Relaxed structures: TiRuCoNi

In TiRuCoNi, every Ti atom was replaced by Cu, Hf or Ta. Each began in the structure of TiRuCoNi, and the atoms and the lattice relaxed within its symmetry.

TiRuCoNi (F-43m), spin-polarized, unstable to distortion according to a learned potential, relaxed in PBE+rVV10L (VASP):
{"group": "F-43m", "cell": {"a": 5.899}, "sites": [["Co", "4a", 0, 0, 0], ["Ni", "4d", 0.25, 0.25, 0.75], ["Ru", "4c", 0.25, 0.25, 0.25], ["Ti", "4b", 0, 0, 0.5]]}

CuRuCoNi (F-43m), spin-polarized, unstable to distortion according to a learned potential, relaxed in PBE+rVV10L (VASP):
{"group": "F-43m", "cell": {"a": 5.791}, "sites": [["Co", "4a", 0, 0, 0], ["Cu", "4b", 0, 0, 0.5], ["Ni", "4d", 0.25, 0.25, 0.75], ["Ru", "4c", 0.25, 0.25, 0.25]]}

HfRuCoNi (F-43m), spin-polarized, unstable to distortion according to a learned potential, relaxed in PBE+rVV10L (VASP):
{"group": "F-43m", "cell": {"a": 6.086}, "sites": [["Co", "4a", 0, 0, 0], ["Hf", "4b", 0, 0, 0.5], ["Ni", "4d", 0.25, 0.25, 0.75], ["Ru", "4c", 0.25, 0.25, 0.25]]}

TaRuCoNi (F-43m), spin-polarized, unstable to distortion according to a learned potential, relaxed in PBE+rVV10L (VASP):
{"group": "F-43m", "cell": {"a": 6.002}, "sites": [["Co", "4a", 0, 0, 0], ["Ni", "4d", 0.25, 0.25, 0.75], ["Ru", "4c", 0.25, 0.25, 0.25], ["Ta", "4b", 0, 0, 0.5]]}

HfRuCoNi (F-43m), held on the lattice of TiRuCoNi, spin-polarized, relaxed in PBEsol (Quantum ESPRESSO):
{"group": "F-43m", "cell": {"a": 5.841}, "sites": [["Co", "4a", 0, 0, 0], ["Hf", "4b", 0, 0, 0.5], ["Ni", "4d", 0.25, 0.25, 0.75], ["Ru", "4c", 0.25, 0.25, 0.25]]}

HfRuCoNi (F-43m), held on the lattice of TiRuCoNi, spin-polarized, relaxed in PBE+rVV10L (VASP):
{"group": "F-43m", "cell": {"a": 5.899}, "sites": [["Co", "4a", 0, 0, 0], ["Hf", "4b", 0, 0, 0.5], ["Ni", "4d", 0.25, 0.25, 0.75], ["Ru", "4c", 0.25, 0.25, 0.25]]}
